Relaxed structures: NaSc15C12

A second Na atom was put on Sc sites at different distances from the first, in Na-doped Sc4C3. All runs used one cell of 28 atoms, in which the atoms and the lattice relaxed.

NaSc15C12 (R3), relaxed in PBEsol:
{"group": "R3", "cell": {"a": 10.093, "c": 12.36}, "sites": [["C", "9b", 0.0396, 0.8149, 0.7046], ["C", "9b", 0.0416, 0.2064, 0.4594], ["C", "9b", 0.0423, 0.2167, 0.964], ["C", "9b", 0.044, 0.8394, 0.207], ["Na", "3a", 0, 0, 0.8044], ["Sc", "3a", 0, 0, 0.0494], ["Sc", "3a", 0, 0, 0.3036], ["Sc", "3a", 0, 0, 0.5573], ["Sc", "9b", 0.1298, 0.3643, 0.315], ["Sc", "9b", 0.1298, 0.761, 0.0675], ["Sc", "9b", 0.134, 0.3697, 0.8147], ["Sc", "9b", 0.1379, 0.7631, 0.5629]]}

NaSc7C6 (P1), close pair, relaxed in PBEsol:
28
Lattice="-7.1145 0.0001 0 0 -0.0451 -7.1266 0.0001 -7.1574 -0.0452" pbc="T T T"
C -1.777 -2.7 -7.122
Sc -3.168 -0.421 -6.774
Sc -3.98 -3.198 -6.746
C -3.457 -5.39 -6.373
Sc -1.374 -5.022 -5.768
Na -5.745 -5.948 -5.747
C -6.089 -3.612 -5.368
C -1.114 -0.034 -5.345
Sc -1.374 -2.203 -4.967
Na -5.745 -1.277 -4.988
C -3.457 -1.835 -4.362
Sc -3.168 -6.804 -3.961
Sc -3.981 -4.027 -3.989
C -1.777 -4.524 -3.614
C -5.294 -6.185 -3.403
Sc -0.371 -6.816 -3.24
Sc -6.743 -3.99 -3.198
C -0.056 -1.837 -2.619
Sc -4.988 -1.446 -2.307
Sc -2.191 -2.182 -2.159
C -4.444 -3.59 -1.804
C -2.551 -0.011 -1.782
Sc -2.191 -4.998 -1.45
Sc -4.988 -5.734 -1.301
C -0.056 -5.343 -0.99
Sc -6.743 -3.19 -0.411
Sc -0.371 -0.364 -0.369
C -5.294 -0.994 -0.205

NaSc7C6 (P1), middle pair, relaxed in PBEsol:
28
Lattice="-7.1555 0.0483 0.113 0.1136 -0.0389 -7.1724 0.0484 -7.1322 -0.0389" pbc="T T T"
C -1.761 -2.624 -7.075
Sc -3.832 -3.213 -6.79
Sc -3.031 -0.383 -6.741
C -3.441 -5.349 -6.28
Sc -5.581 -5.9 -5.738
Sc -1.238 -4.897 -5.749
C -0.837 -7.071 -5.479
C -6.188 -3.931 -5.021
Sc -1.291 -2.106 -4.921
Na -5.682 -1.478 -4.938
C -3.355 -1.779 -4.334
Sc -3.059 -6.725 -3.959
Sc -3.928 -3.941 -3.953
C -1.739 -4.52 -3.568
C -5.19 -6.122 -3.539
Sc -0.211 -6.693 -3.32
Sc -6.783 -3.837 -2.905
C -0.062 -1.708 -2.69
Sc -4.993 -1.393 -2.155
Sc -2.199 -2.137 -2.13
C -2.675 -7.111 -1.782
C -4.322 -3.526 -1.8
Sc -4.909 -5.711 -1.357
Sc -2.109 -4.998 -1.423
C 0.045 -5.484 -1.15
Sc -0.348 -0.448 -0.449
Na -6.7 -3.14 -0.203
C -5.285 -0.674 -0.079

NaSc7C6 (P21), far pair, relaxed in PBEsol:
{"group": "P2_1", "cell": {"a": 7.127, "b": 7.142, "c": 7.135, "beta": 90.2}, "sites": [["C", "2a", 0.0002, 0.997, 0.3714], ["C", "2a", 0.107, 0.2519, 0.0043], ["C", "2a", 0.2309, 0.6185, 0.2541], ["C", "2a", 0.2451, 0.8614, 0.7469], ["C", "2a", 0.3661, 0.2541, 0.4803], ["C", "2a", 0.4958, 0.0096, 0.1429], ["Na", "2a", 0.4428, 0.1875, 0.8059], ["Sc", "2a", 0.0561, 0.303, 0.3068], ["Sc", "2a", 0.0629, 0.1985, 0.6989], ["Sc", "2a", 0.1961, 0.9523, 0.0487], ["Sc", "2a", 0.1974, 0.5544, 0.948], ["Sc", "2a", 0.3004, 0.5559, 0.5551], ["Sc", "2a", 0.3076, 0.9448, 0.4397], ["Sc", "2a", 0.4498, 0.3112, 0.1907]]}
